Orthorhombic Y2PdSi from first principles

This crystal was derived from Y2IrSi (Amm2) by replacing Ir by Pd.

Method
We optimised the atoms and lattice with plane-wave r2SCAN in our DFT code, keeping the symmetry. For comparison we relaxed it with the hybrid HSE06 (our DFT code).

Computing times, on virtual CPUs of a shared AMD EPYC server
Method | k-points | One run
r2SCAN (our DFT code) | 10×10×10 | 54 s on 1 CPU
r2SCAN+rVV10 (VASP) | 10×10×10 | not given
HSE06 (our DFT code) | 8×8×8 | 70 s on 4 CPUs
HISS (our DFT code) | 8×8×8 | 74 s on 4 CPUs
PBEsol+DMFT (w2dynamics) | 10×8×10 | not given
One run is the wall time to compute the 4-atom cell from scratch, at fixed geometry with those k-points, plus any analysis of its bands, orbitals and charges, which differs between methods. DMFT's k-points and times are for primitive cells, which can have fewer atoms, and one run covers its bands and all the iterations of its loop.

The plasma energy is the unscreened one, from the bands' slopes on the Fermi surface, which was sampled on a fine grid of its own, and not on the k-mesh. It is not the plasmon's energy, which is shifted by transitions between bands. Among metals that have been measured, Drude fits to optical data mostly come within 10% of such values for simple and noble metals. They are up to about 40% lower for transition metals and their compounds, and lower still for strongly correlated ones. The mean over directions is a root mean square. The resistivity is only the part that phonons cause in a perfect, ordered crystal, by the Boltzmann equation with harmonic phonons and no thermal expansion. In tests, half of 74 compounds measured 1.1 to 2 times r2SCAN's value, or 1.2 to 2.1 times PBEsol's, in part from their defects. A quarter measured more, carbides often several times as much, and a few about a third less than was computed. The mean over directions is the inverse of the mean conductivity, and is near a polycrystal's value. HSE06 tends to make a metal's bands too wide and its moments too large, so a GGA is often nearer to measurement.

Properties
Formation energy (eV/atom): r2SCAN gives −0.919, HSE06 gives −0.990
Volume per atom (Å³): r2SCAN gives 22.54, HSE06 gives 22.53
Resistivity from phonons at 300 K (mean over directions), in μΩ cm: r2SCAN gives 48.7
Drude plasma energy (mean over directions), in eV: r2SCAN gives 2.64

It has no band gap in r2SCAN. It has none in HSE06 or HISS either. Dynamical mean-field theory (PBEsol+DMFT in w2dynamics; U = 5.1 eV and J = 0.7 eV on Pd d) describes the paramagnet at 600 K. Such results depend on U and J. The paramagnet is a Fermi liquid. It has a mass enhancement of 1.0 and no large unscreened d moment.

Stability
At 0 K, r2SCAN finds no imaginary vibration in a supercell of 108 atoms.

Structure
The crystal is orthorhombic (Amm2). Its primitive cell in JSON:
{"lattice_angstrom": [[4.2384, 0.0, 0.0], [0.0, 1.9709, 5.396], [0.0, -1.9709, 5.396]], "species": ["Si", "Y", "Y", "Pd"], "fractional": [[0.5, 0.4327, 0.4327], [0.0, 0.9937, 0.9937], [0.5, 0.7153, 0.7153], [0.0, 0.281, 0.281]]}